Pr2V6AsP4 (I4/mmm)

The starting structure is that of Sr2Cu6P5 (I4/mmm), with Sr replaced by Pr, Cu replaced by V, and the P on one of its sites replaced by As.

Method
VASP relaxed the atoms and the lattice in PBE, with PBE PAW potentials (P, V_pv, As, Pr_3), a 520 eV cutoff, Gaussian smearing of 0.1 eV and 7×7×7 k-points along the computed cell's own vectors. The spins are collinear and spin–orbit coupling is left out, so no moment has an orbital part. An atom's moment is the part within a sphere round it, so the atoms' moments needn't add up to the cell's.

Computing times, on virtual CPUs of a shared server
Method | k-points | Work | Runs | Total CPU time
PBE (VASP) | 7×7×7 | 1 cell of 13 atoms, relaxed | 7 | 4.3 h
A total includes any relaxation, mostly from another method's geometry, and further runs for band edges, spin states, other properties or references, whose cells and meshes can differ.

The atoms moved far, or the cell changed much in shape, as it relaxed. So its bonds may not be those of the starting structure. The 4f electrons of Pr are frozen in the core, as in Pr³⁺, so no computed moment includes theirs. By Hund's rules the free ion has 3.2 μB, from spin and orbit together, and a crystal's field can lower that. The PBE formation energy is against the pure elements, each relaxed by the same method, and has no fitted corrections. In a test on known compounds, such values lay typically 0.05 eV per atom from measured enthalpies, and over 0.18 in one case of ten. It doesn't show whether the crystal is stable against other compounds.

Results
Net spin moment of the 13-atom cell, without the 4f electrons of Pr: PBE gives 0.00 μB
Formation energy: PBE gives −0.756 eV/atom
Volume: PBE gives 17.01 Å³ per atom

In PBE the state given has no atom with a moment of 0.1 μB or more, and no gap or one of under 0.1 eV. Its spins started with sizes of 2.5 μB on V. The crystal was first relaxed from a start with parallel spins, and two other patterns of signs were then tried at that geometry. Both ended with much the same moments as the first. An order that wasn't tried may lie lower. The relaxation kept the symmetry of the atoms and their starting spins. Any distortions of under 0.02 Å were then averaged out.

Structure
The crystal is tetragonal (I4/mmm). Its 13-atom cell in fractional coordinates:
a, b, c = 3.8, 3.8, 15.546 Å; α, β, γ = 97.02°, 82.98°, 90°
P 0.8988 0.1013 0.2025
P 0.1013 0.8988 0.7975
P 0.7977 0.2023 0.4047
P 0.2023 0.7977 0.5953
V 0.4463 0.0537 0.1074
V 0.9463 0.5537 0.1074
V 0.5537 0.9463 0.8926
V 0.0537 0.4463 0.8926
V 0.75 0.75 0.5
V 0.25 0.25 0.5
As 0.5 0.5 0
Pr 0.6514 0.3486 0.6971
Pr 0.3486 0.6514 0.3029

Spin moments in μB, without the 4f electrons of Pr, in the same order of atoms:
PBE: 0.00 0.00 0.00 0.00 0.00 0.00 0.00 0.00 0.00 0.00 0.00 0.00 0.00